Relaxed structures: Ti2Co6B

In Ti2Co6B, every Co atom was replaced by Ni or Pt. Each began in the structure of Ti2Co6B, and the atoms and the lattice relaxed within its symmetry.

Ti2Co6B (Fm-3m), spin-polarized, relaxed in PBEsol (VASP):
{"group": "Fm-3m", "cell": {"a": 7.233}, "sites": [["B", "4a", 0, 0, 0], ["Co", "24e", 0, 0, 0.2625], ["Ti", "8c", 0.25, 0.25, 0.25]]}

Ti2Co6B (Fm-3m), spin-polarized, relaxed in WC (GPAW):
{"group": "Fm-3m", "cell": {"a": 7.26}, "sites": [["B", "4a", 0, 0, 0], ["Co", "24e", 0, 0, 0.2623], ["Ti", "8c", 0.25, 0.25, 0.25]]}

Ti2Co6B (Fm-3m), spin-polarized, relaxed in TM (VASP):
{"group": "Fm-3m", "cell": {"a": 7.28}, "sites": [["B", "4a", 0, 0, 0], ["Co", "24e", 0, 0, 0.2623], ["Ti", "8c", 0.25, 0.25, 0.25]]}

Ti2Ni6B (Fm-3m), unstable to distortion according to a learned potential, relaxed in PBEsol (VASP):
{"group": "Fm-3m", "cell": {"a": 7.342}, "sites": [["B", "4a", 0, 0, 0], ["Ni", "24e", 0, 0, 0.2638], ["Ti", "8c", 0.25, 0.25, 0.25]]}

Ti2Ni6B (Fm-3m), unstable to distortion according to a learned potential, relaxed in WC (GPAW):
{"group": "Fm-3m", "cell": {"a": 7.358}, "sites": [["B", "4a", 0, 0, 0], ["Ni", "24e", 0, 0, 0.2635], ["Ti", "8c", 0.25, 0.25, 0.25]]}

Ti2Ni6B (Fm-3m), unstable to distortion according to a learned potential, relaxed in TM (VASP):
{"group": "Fm-3m", "cell": {"a": 7.36}, "sites": [["B", "4a", 0, 0, 0], ["Ni", "24e", 0, 0, 0.2637], ["Ti", "8c", 0.25, 0.25, 0.25]]}

Ti2Pt6B (Fm-3m), spin-polarized, unstable to distortion according to a learned potential, relaxed in PBEsol (VASP):
{"group": "Fm-3m", "cell": {"a": 8.042}, "sites": [["B", "4a", 0, 0, 0], ["Pt", "24e", 0, 0, 0.2594], ["Ti", "8c", 0.25, 0.25, 0.25]]}

Ti2Pt6B (Fm-3m), spin-polarized, unstable to distortion according to a learned potential, relaxed in WC (GPAW):
{"group": "Fm-3m", "cell": {"a": 8.065}, "sites": [["B", "4a", 0, 0, 0], ["Pt", "24e", 0, 0, 0.2592], ["Ti", "8c", 0.25, 0.25, 0.25]]}

Ti2Pt6B (Fm-3m), spin-polarized, unstable to distortion according to a learned potential, relaxed in TM (VASP):
{"group": "Fm-3m", "cell": {"a": 8.053}, "sites": [["B", "4a", 0, 0, 0], ["Pt", "24e", 0, 0, 0.2589], ["Ti", "8c", 0.25, 0.25, 0.25]]}

Ti2Pt6B (Fm-3m), held on the lattice of Ti2Co6B, relaxed in r2SCAN (VASP):
{"group": "Fm-3m", "cell": {"a": 7.296}, "sites": [["B", "4a", 0, 0, 0], ["Pt", "24e", 0, 0, 0.2598], ["Ti", "8c", 0.25, 0.25, 0.25]]}

Ti2Pt6B (Fm-3m), held on the lattice of Ti2Co6B, relaxed in PBEsol (VASP):
{"group": "Fm-3m", "cell": {"a": 7.233}, "sites": [["B", "4a", 0, 0, 0], ["Pt", "24e", 0, 0, 0.26], ["Ti", "8c", 0.25, 0.25, 0.25]]}

Ti2Pt6B (Fm-3m), held on the lattice of Ti2Co6B, relaxed in WC (GPAW):
{"group": "Fm-3m", "cell": {"a": 7.26}, "sites": [["B", "4a", 0, 0, 0], ["Pt", "24e", 0, 0, 0.2599], ["Ti", "8c", 0.25, 0.25, 0.25]]}

Ti2Pt6B (Fm-3m), held on the lattice of Ti2Co6B, relaxed in TM (VASP):
{"group": "Fm-3m", "cell": {"a": 7.28}, "sites": [["B", "4a", 0, 0, 0], ["Pt", "24e", 0, 0, 0.26], ["Ti", "8c", 0.25, 0.25, 0.25]]}
